Relaxed structures: Sc3InAlN5

In Sc3InAlN5, one Sc atom in 9 (site 1 of 3) was replaced by Ti, Ga or Hf. All runs used one cell of 30 atoms, in which the atoms and the lattice relaxed.

Sc3InAlN5 (Cm), relaxed in r2SCAN (VASP):
{"group": "Cm", "cell": {"a": 9.949, "b": 4.495, "c": 7.003, "beta": 134.7}, "sites": [["Al", "2a", 0.301, 0.5, 0.2001], ["In", "2a", 0.3998, 0, 0.599], ["N", "2a", 0.0181, 0.5, 0.0183], ["N", "2a", 0.078, 0, 0.388], ["N", "2a", 0.2129, 0.5, 0.8189], ["N", "2a", 0.296, 0, 0.1905], ["N", "2a", 0.3935, 0.5, 0.5793], ["Sc", "2a", 0.0039, 0, 0.005], ["Sc", "2a", 0.0976, 0.5, 0.3994], ["Sc", "2a", 0.1992, 0, 0.8016]]}

Ti substituting for Sc (site 1 of 3) in Sc3InAlN5 (Cm), 1 in 9, relaxed in r2SCAN (VASP):
30
Lattice="-4.9593 0 -4.9333 4.9895 0 -4.9632 -0.0151 -6.701 4.9482" pbc="T T T"
N -0.919 0 -7.974
Sc 1.019 0 -6.975
N 0.909 -2.232 -6.904
N -1.906 -2.228 -6.087
N 3.11 0 -6.073
Sc -1.978 0 -5.922
Ti 4.907 0 -5.022
N -0.057 -4.54 -4.854
Sc -0.016 -2.236 -4.936
N -0.066 0 -4.85
In 2.014 -4.464 -3.957
In 1.99 0 -3.964
In -2.96 -2.237 -3.942
N 2.116 -2.221 -3.918
N -2.89 0 -3.924
Al -0.981 -4.518 -2.958
N -0.94 -2.203 -2.96
Al 3.993 -2.183 -2.973
Al -0.981 0 -2.969
Sc -3.981 -4.461 -1.968
N 0.893 -4.469 -1.956
Sc 0.994 -2.24 -1.983
N 0.858 0 -1.876
N -1.921 -4.473 -1.138
Sc 3 -4.471 -1.019
Sc -1.975 -2.23 -1.004
Sc -0.031 -4.465 0.012
N -0.072 -2.161 0.094
N 2.101 -4.48 1.031
N -0.955 -4.498 1.988

Ti substituting for Sc (site 1 of 3) in Sc3InAlN5 (Cm), 1 in 9, relaxed in PBEsol (VASP):
30
Lattice="-4.9322 0 -4.907 4.9694 0 -4.9438 -0.0186 -6.6592 4.9254" pbc="T T T"
N -0.902 0 -7.935
N 0.919 -2.218 -6.861
Sc 1.015 0 -6.943
N -1.893 -2.216 -6.054
N 3.106 0 -6.046
Sc -1.965 0 -5.898
Ti 4.884 0 -5.004
Sc -0.01 -2.223 -4.913
N -0.056 -4.514 -4.842
N -0.067 0 -4.837
In 2.007 -4.435 -3.943
In -2.944 -2.224 -3.925
N 2.103 -2.207 -3.903
N -2.878 0 -3.906
In 1.983 0 -3.948
Al 3.977 -2.184 -2.963
Al -0.976 0 -2.959
Al -0.974 -4.475 -2.944
N -0.927 -2.203 -2.944
Sc -3.962 -4.436 -1.95
Sc 0.989 -2.223 -1.969
N 0.9 -4.442 -1.936
N 0.861 0 -1.861
N -1.911 -4.443 -1.129
Sc 2.979 -4.44 -1.016
Sc -1.972 -2.22 -0.998
Sc -0.029 -4.436 0.012
N -0.075 -2.145 0.084
N 2.084 -4.452 1.022
N -0.946 -4.456 1.982

Ga substituting for Sc (site 1 of 3) in Sc3InAlN5 (Cm), 1 in 9, relaxed in r2SCAN (VASP):
30
Lattice="-4.9786 0 -4.9341 4.9916 0 -4.9465 -0.0065 -6.7094 4.9403" pbc="T T T"
N -0.92 0 -7.986
Sc 1 0 -6.996
N 0.927 -2.229 -6.876
N -1.923 -2.225 -6.08
N 3.075 0 -6.079
Sc -1.998 0 -5.922
Ga 4.833 0 -5.003
Sc -0.011 -2.233 -4.925
N -0.077 0 -4.85
N -0.076 -4.509 -4.839
In 2 -4.487 -3.951
In 1.996 0 -3.962
In -2.985 -2.222 -3.945
N 2.094 -2.232 -3.912
N -2.795 0 -3.884
Al -0.992 -4.468 -2.965
Al 3.993 -2.242 -2.971
Al -0.983 0 -2.956
N -0.936 -2.272 -2.948
Sc -4.001 -4.482 -1.962
Sc 0.984 -2.228 -1.968
N 0.92 -4.481 -1.936
N 0.86 0 -1.891
N -1.93 -4.484 -1.14
Sc 3 -4.476 -1.005
Sc -1.985 -2.233 -0.999
Sc -0.018 -4.476 0.015
N -0.082 -2.2 0.101
N 2.088 -4.478 1.029
N -0.943 -4.437 1.992

Ga substituting for Sc (site 1 of 3) in Sc3InAlN5 (Cm), 1 in 9, relaxed in PBEsol (VASP):
30
Lattice="-4.9478 0 -4.9087 4.9714 0 -4.9318 -0.0118 -6.6761 4.9203" pbc="T T T"
N -0.904 0 -7.949
Sc 1.005 0 -6.963
N 0.935 -2.218 -6.838
N -1.908 -2.216 -6.055
N 3.059 0 -6.06
Sc -1.985 0 -5.901
Ga 4.83 0 -4.981
Sc -0.005 -2.222 -4.905
N -0.074 -4.478 -4.826
N -0.081 0 -4.844
In 1.987 0 -3.954
In 1.997 -4.462 -3.939
In -2.963 -2.214 -3.928
N 2.083 -2.22 -3.899
N -2.797 0 -3.876
Al 3.977 -2.229 -2.961
Al -0.982 -4.447 -2.95
N -0.922 -2.251 -2.932
Al -0.971 0 -2.944
Sc 0.981 -2.218 -1.959
Sc -3.978 -4.458 -1.947
N 0.924 -4.458 -1.917
N 0.866 0 -1.88
N -1.92 -4.46 -1.135
Sc 2.982 -4.455 -1.003
Sc -1.978 -2.221 -0.992
Sc -0.017 -4.454 0.016
N -0.085 -2.199 0.095
N 2.071 -4.456 1.022
N -0.933 -4.425 1.988

Hf substituting for Sc (site 1 of 3) in Sc3InAlN5 (Cm), 1 in 9, relaxed in r2SCAN (VASP):
30
Lattice="-4.962 0 -4.9543 5.0046 0 -4.9968 -0.0213 -6.7427 4.9755" pbc="T T T"
N -0.921 0 -7.974
N 0.916 -2.248 -6.953
Sc 1.028 0 -6.962
N -1.904 -2.249 -6.112
N 3.106 0 -6.128
Sc -1.951 0 -5.986
Sc -0.012 -2.251 -4.97
Hf 4.972 0 -4.992
N -0.048 -4.531 -4.886
N -0.064 0 -4.874
In 2.029 -4.478 -3.981
In -2.955 -2.264 -3.96
In 1.99 0 -3.969
N 2.129 -2.237 -3.945
N -2.908 0 -3.946
Al -0.982 -4.477 -2.956
N -0.946 -2.251 -2.978
Al 4.001 -2.266 -2.977
Al -0.984 0 -2.991
Sc -3.975 -4.481 -1.992
N 0.895 -4.494 -1.977
Sc 1.009 -2.262 -2.013
N 0.882 0 -1.952
N -1.926 -4.494 -1.137
Sc 2.988 -4.484 -1.032
Sc -1.995 -2.258 -1.011
Sc -0.033 -4.492 0.005
N -0.07 -2.211 0.089
N 2.107 -4.505 1.03
N -0.968 -4.491 1.998

Hf substituting for Sc (site 1 of 3) in Sc3InAlN5 (Cm), 1 in 9, relaxed in PBEsol (VASP):
30
Lattice="-4.9369 0 -4.9301 4.9831 0 -4.9762 -0.0231 -6.704 4.9531" pbc="T T T"
N -0.91 0 -7.93
N 0.921 -2.236 -6.911
Sc 1.025 0 -6.925
N -1.894 -2.236 -6.082
N 3.089 0 -6.102
Sc -1.944 0 -5.959
Hf 4.954 0 -4.97
N -0.05 -4.5 -4.873
Sc -0.01 -2.238 -4.948
N -0.066 0 -4.867
In 2.022 -4.451 -3.967
In 1.981 0 -3.957
In -2.938 -2.253 -3.944
N 2.115 -2.224 -3.93
N -2.898 0 -3.928
Al 3.986 -2.251 -2.967
N -0.933 -2.234 -2.961
Al -0.98 0 -2.98
Al -0.974 -4.453 -2.944
Sc -3.955 -4.456 -1.978
N 0.898 -4.468 -1.958
Sc 1.005 -2.248 -2.002
N 0.888 0 -1.938
N -1.917 -4.468 -1.129
Sc 2.971 -4.459 -1.029
Sc -1.99 -2.245 -1.006
Sc -0.033 -4.466 0.005
N -0.074 -2.204 0.08
N 2.092 -4.48 1.023
N -0.957 -4.47 1.992
